Relaxed structures: NiCu2Zn

One point defect at a time was put into NiCu2Zn: Zn-on-Ni antisite; Cu vacancy. The perfect cell has 32 atoms. Its lattice was held, and the atoms relaxed.

A neutral Zn-on-Ni antisite in NiCu2Zn (P4/mmm), 32-atom cell, relaxed in PBE:
{"group": "I4/mmm", "cell": {"a": 10.187, "c": 7.413}, "sites": [["Cu", "16k", 0.1248, 0.3752, 0.25], ["Cu", "16m", 0.126, 0.126, 0.2506], ["Ni", "2b", 0, 0, 0.5], ["Ni", "4c", 0, 0.5, 0], ["Ni", "8h", 0.2496, 0.2496, 0], ["Zn", "2a", 0, 0, 0], ["Zn", "8i", 0, 0.2564, 0], ["Zn", "8j", 0, 0.25, 0.5]]}

A neutral Cu vacancy in NiCu2Zn (P4/mmm), 32-atom cell, relaxed in PBE:
{"group": "Fmmm", "cell": {"a": 7.413, "b": 14.406, "c": 14.406}, "sites": [["Cu", "4b", 0, 0, 0.5], ["Cu", "8c", 0, 0.25, 0.25], ["Cu", "8h", 0, 0.2489, 0], ["Cu", "8i", 0, 0, 0.2493], ["Cu", "16m", 0, 0.1223, 0.1239], ["Cu", "16m", 0, 0.1254, 0.376], ["Ni", "16j", 0.25, 0.25, 0.1235], ["Ni", "16n", 0.248, 0, 0.3734], ["Zn", "16k", 0.25, 0.1259, 0.25], ["Zn", "16o", 0.2445, 0.1208, 0]]}
